Relaxed structures: InAl5As6

In InAl5As6, every As atom was replaced by P or Sb. Each began in the structure of InAl5As6, and the atoms and the lattice relaxed within its symmetry.

InAl5As6 (C222), relaxed in PBEsol (our DFT code):
{"group": "C222", "cell": {"a": 5.74, "b": 17.206, "c": 5.74}, "sites": [["Al", "2d", 0, 0, 0.5], ["Al", "4g", 0, 0.1676, 0], ["Al", "4h", 0, 0.3306, 0.5], ["As", "4k", 0.25, 0.25, 0.7543], ["As", "8l", 0.2391, 0.0877, 0.2625], ["In", "2b", 0, 0.5, 0]]}

InAl5As6 (C222), relaxed in LDA (VASP):
{"group": "C222", "cell": {"a": 5.708, "b": 17.108, "c": 5.707}, "sites": [["Al", "2d", 0, 0, 0.5], ["Al", "4g", 0, 0.1675, 0], ["Al", "4h", 0, 0.3307, 0.5], ["As", "4k", 0.25, 0.25, 0.7541], ["As", "8l", 0.2394, 0.0876, 0.2622], ["In", "2b", 0, 0.5, 0]]}

InAl5As6 (C222), relaxed in optPBE-vdW (VASP):
{"group": "C222", "cell": {"a": 5.821, "b": 17.452, "c": 5.821}, "sites": [["Al", "2d", 0, 0, 0.5], ["Al", "4g", 0, 0.1677, 0], ["Al", "4h", 0, 0.3306, 0.5], ["As", "4k", 0.25, 0.25, 0.7545], ["As", "8l", 0.2382, 0.088, 0.2633], ["In", "2b", 0, 0.5, 0]]}

InAl5As6 (C222), relaxed in r2SCAN+SOC (our DFT code):
{"group": "C222", "cell": {"a": 5.746, "b": 17.227, "c": 5.746}, "sites": [["Al", "2d", 0, 0, 0.5], ["Al", "4g", 0, 0.1677, 0], ["Al", "4h", 0, 0.3307, 0.5], ["As", "4k", 0.25, 0.25, 0.7541], ["As", "8l", 0.2387, 0.0878, 0.2626], ["In", "2b", 0, 0.5, 0]]}

InAl5As6 (C222), relaxed in HSE06 (our DFT code):
{"group": "C222", "cell": {"a": 5.75, "b": 17.242, "c": 5.75}, "sites": [["Al", "2d", 0, 0, 0.5], ["Al", "4g", 0, 0.1677, 0], ["Al", "4h", 0, 0.3307, 0.5], ["As", "4k", 0.25, 0.25, 0.7542], ["As", "8l", 0.239, 0.0877, 0.2624], ["In", "2b", 0, 0.5, 0]]}

InAl5P6 (C222), relaxed in PBEsol (our DFT code):
{"group": "C222", "cell": {"a": 5.535, "b": 16.592, "c": 5.535}, "sites": [["Al", "2d", 0, 0, 0.5], ["Al", "4g", 0, 0.1677, 0], ["Al", "4h", 0, 0.3306, 0.5], ["In", "2b", 0, 0.5, 0], ["P", "4k", 0.25, 0.25, 0.7542], ["P", "8l", 0.2386, 0.0879, 0.263]]}

InAl5P6 (C222), relaxed in LDA (VASP):
{"group": "C222", "cell": {"a": 5.505, "b": 16.502, "c": 5.505}, "sites": [["Al", "2d", 0, 0, 0.5], ["Al", "4g", 0, 0.1677, 0], ["Al", "4h", 0, 0.3307, 0.5], ["In", "2b", 0, 0.5, 0], ["P", "4k", 0.25, 0.25, 0.7541], ["P", "8l", 0.2388, 0.0878, 0.2626]]}

InAl5P6 (C222), relaxed in optPBE-vdW (VASP):
{"group": "C222", "cell": {"a": 5.589, "b": 16.756, "c": 5.589}, "sites": [["Al", "2d", 0, 0, 0.5], ["Al", "4g", 0, 0.1679, 0], ["Al", "4h", 0, 0.3305, 0.5], ["In", "2b", 0, 0.5, 0], ["P", "4k", 0.25, 0.25, 0.7545], ["P", "8l", 0.2374, 0.0883, 0.2639]]}

InAl5P6 (C222), relaxed in r2SCAN+SOC (our DFT code):
{"group": "C222", "cell": {"a": 5.546, "b": 16.628, "c": 5.546}, "sites": [["Al", "2d", 0, 0, 0.5], ["Al", "4g", 0, 0.1678, 0], ["Al", "4h", 0, 0.3307, 0.5], ["In", "2b", 0, 0.5, 0], ["P", "4k", 0.25, 0.25, 0.7541], ["P", "8l", 0.2382, 0.088, 0.2631]]}

InAl5P6 (C222), relaxed in HSE06 (our DFT code):
{"group": "C222", "cell": {"a": 5.543, "b": 16.62, "c": 5.543}, "sites": [["Al", "2d", 0, 0, 0.5], ["Al", "4g", 0, 0.1678, 0], ["Al", "4h", 0, 0.3306, 0.5], ["In", "2b", 0, 0.5, 0], ["P", "4k", 0.25, 0.25, 0.7541], ["P", "8l", 0.2384, 0.0879, 0.2629]]}

InAl5Sb6 (C222), relaxed in r2SCAN (our DFT code):
{"group": "C222", "cell": {"a": 6.238, "b": 18.703, "c": 6.238}, "sites": [["Al", "2d", 0, 0, 0.5], ["Al", "4g", 0, 0.1673, 0], ["Al", "4h", 0, 0.3311, 0.5], ["In", "2b", 0, 0.5, 0], ["Sb", "4k", 0.25, 0.25, 0.7538], ["Sb", "8l", 0.2411, 0.0869, 0.2603]]}

InAl5Sb6 (C222), relaxed in optPBE-vdW (VASP):
{"group": "C222", "cell": {"a": 6.314, "b": 18.931, "c": 6.315}, "sites": [["Al", "2d", 0, 0, 0.5], ["Al", "4g", 0, 0.1673, 0], ["Al", "4h", 0, 0.3309, 0.5], ["In", "2b", 0, 0.5, 0], ["Sb", "4k", 0.25, 0.25, 0.7542], ["Sb", "8l", 0.2408, 0.087, 0.2607]]}

InAl5Sb6 (C222), relaxed in HSE06 (our DFT code):
{"group": "C222", "cell": {"a": 6.229, "b": 18.684, "c": 6.229}, "sites": [["Al", "2d", 0, 0, 0.5], ["Al", "4g", 0, 0.1673, 0], ["Al", "4h", 0, 0.3311, 0.5], ["In", "2b", 0, 0.5, 0], ["Sb", "4k", 0.25, 0.25, 0.7538], ["Sb", "8l", 0.2413, 0.0868, 0.2601]]}

InAl5Sb6 (C222), relaxed in LDA (CP2K):
{"group": "C222", "cell": {"a": 6.159, "b": 18.463, "c": 6.159}, "sites": [["Al", "2d", 0, 0, 0.5], ["Al", "4g", 0, 0.1672, 0], ["Al", "4h", 0, 0.331, 0.5], ["In", "2b", 0, 0.5, 0], ["Sb", "4k", 0.25, 0.25, 0.754], ["Sb", "8l", 0.2412, 0.0868, 0.2603]]}

InAl5P6 (C222), held on the lattice of InAl5As6, relaxed in r2SCAN (our DFT code):
{"group": "C222", "cell": {"a": 5.746, "b": 17.228, "c": 5.746}, "sites": [["Al", "2d", 0, 0, 0.5], ["Al", "4g", 0, 0.168, 0], ["Al", "4h", 0, 0.331, 0.5], ["In", "2b", 0, 0.5, 0], ["P", "4k", 0.25, 0.25, 0.7537], ["P", "8l", 0.2384, 0.0878, 0.2623]]}

InAl5P6 (C222), held on the lattice of InAl5As6, relaxed in PBEsol (our DFT code):
{"group": "C222", "cell": {"a": 5.74, "b": 17.206, "c": 5.74}, "sites": [["Al", "2d", 0, 0, 0.5], ["Al", "4g", 0, 0.168, 0], ["Al", "4h", 0, 0.331, 0.5], ["In", "2b", 0, 0.5, 0], ["P", "4k", 0.25, 0.25, 0.7535], ["P", "8l", 0.2387, 0.0877, 0.262]]}

InAl5P6 (C222), held on the lattice of InAl5As6, relaxed in optPBE-vdW (VASP):
{"group": "C222", "cell": {"a": 5.821, "b": 17.452, "c": 5.821}, "sites": [["Al", "2d", 0, 0, 0.5], ["Al", "4g", 0, 0.1681, 0], ["Al", "4h", 0, 0.3309, 0.5], ["In", "2b", 0, 0.5, 0], ["P", "4k", 0.25, 0.25, 0.754], ["P", "8l", 0.2375, 0.0881, 0.2631]]}

InAl5P6 (C222), held on the lattice of InAl5As6, relaxed in HSE06 (our DFT code):
{"group": "C222", "cell": {"a": 5.75, "b": 17.242, "c": 5.75}, "sites": [["Al", "2d", 0, 0, 0.5], ["Al", "4g", 0, 0.168, 0], ["Al", "4h", 0, 0.3311, 0.5], ["In", "2b", 0, 0.5, 0], ["P", "4k", 0.25, 0.25, 0.7536], ["P", "8l", 0.2387, 0.0877, 0.262]]}

InAl5P6 (C222), held on the lattice of InAl5As6, relaxed in LDA (CP2K):
{"group": "C222", "cell": {"a": 5.697, "b": 17.078, "c": 5.697}, "sites": [["Al", "2d", 0, 0, 0.5], ["Al", "4g", 0, 0.1679, 0], ["Al", "4h", 0, 0.3311, 0.5], ["In", "2b", 0, 0.5, 0], ["P", "4k", 0.25, 0.25, 0.7536], ["P", "8l", 0.2386, 0.0877, 0.2621]]}
